Crystal record: Tl5CrF9 (Pmc21)

The starting structure is that of Tl5TiF9 (Pmc21), with Ti replaced by Cr.

VASP relaxed the atoms and the lattice in PBE+U, with PBE PAW potentials (F, Cr_pv, Tl_d), a 520 eV cutoff, Gaussian smearing of 0.05 eV, U = 3.7 eV on Cr d and 3×2×4 k-points along the computed cell's own vectors. r2SCAN was run once at that geometry, with no U, from the same starting spins. Its potential for Cr has the 3p shell in the core. The spins are collinear and spin–orbit coupling is left out, so no moment has an orbital part. An atom's moment is the part within a sphere round it, so the atoms' moments needn't add up to the cell's. In a test, such moments on V to Ni lay typically 0.2 to 0.4 μB from measured ordered moments. In a test, a search of spin orders like the one below ended with antiparallel spins for three in four known antiferromagnets, and with parallel ones for seven in eight ferromagnets.

Computing times, on virtual CPUs of a shared Intel Xeon server
Method | k-points | Work | Runs | Total CPU time
PBE+U (VASP) | 3×2×4 | 1 cell of 30 atoms, relaxed | 5 | 5.6 h
r2SCAN (VASP) | 3×2×4 | 1 cell of 30 atoms, fixed geometry | 1 | 9.2 h
A total includes any relaxation, mostly from another method's geometry, and further runs for band edges, spin states, other properties or references, whose cells and meshes can differ.

The PBE+U formation energy is against the pure elements, each relaxed by the same method but with no U on Cr. It includes the fitted corrections of Wang et al. (2021) that the Materials Project uses: −0.462 eV for each F and −1.999 eV for each Cr. In a test on known compounds, such values lay typically 0.05 eV per atom from measured enthalpies, and over 0.18 in one case of ten. It doesn't show whether the crystal is stable against other compounds.

Property | Method and value
Net spin moment of the 30-atom cell | PBE+U gives 4.00 μB, r2SCAN gives 4.00 μB
Formation energy | PBE+U gives −2.297 eV/atom
Volume | PBE+U gives 20.24 Å³ per atom

In PBE+U the state given has parallel spins, and a gap at the computed k-points. Its spins started with sizes of 4 μB on Cr. The crystal was first relaxed from a start with parallel spins, and one other pattern of signs was then tried at that geometry. The first state is the one given. The other had antiparallel spins that cancel, and lay within 1 meV per atom of Cr of it, above or below. So small a difference leaves the true order open. The relaxation kept the symmetry of the atoms and their starting spins. Any distortions of under 0.02 Å were then averaged out.

The crystal is orthorhombic, Pmc21 (No. 26), with a = 7.873 Å, b = 11.374 Å, c = 6.782 Å. These and the sites are of the conventional cell, and the computed one has 30 atoms.

Element | Site | Position | Spin moment in PBE+U (μB) | Spin moment in r2SCAN (μB)
F | 2a | 0, 0.0996, 0.1138 | −0.02 | −0.02
F | 4c | 0.1703, 0.2957, 0.1757 | 0.00 | 0.00
F | 2b | 1/2, 0.0292, 0.1757 | 0.00 | −0.01
F | 2b | 1/2, 0.5210, 0.3142 | 0.00 | −0.01
F | 4c | 0.1691, 0.1978, 0.8209 | 0.00 | 0.00
F | 2a | 0, 0.6058, 0.3834 | −0.02 | −0.02
F | 2b | 1/2, 0.2494, 0.5329 | 0.00 | −0.01
Cr | 2a | 0, 0.2471, 0.9990 | 2.06 | 2.04
Tl | 4c | 0.2659, 0.5820, 0.0342 | 0.00 | −0.01
Tl | 2b | 1/2, 0.2477, 0.9676 | 0.00 | 0.00
Tl | 4c | 0.2675, 0.0833, 0.4554 | 0.00 | −0.01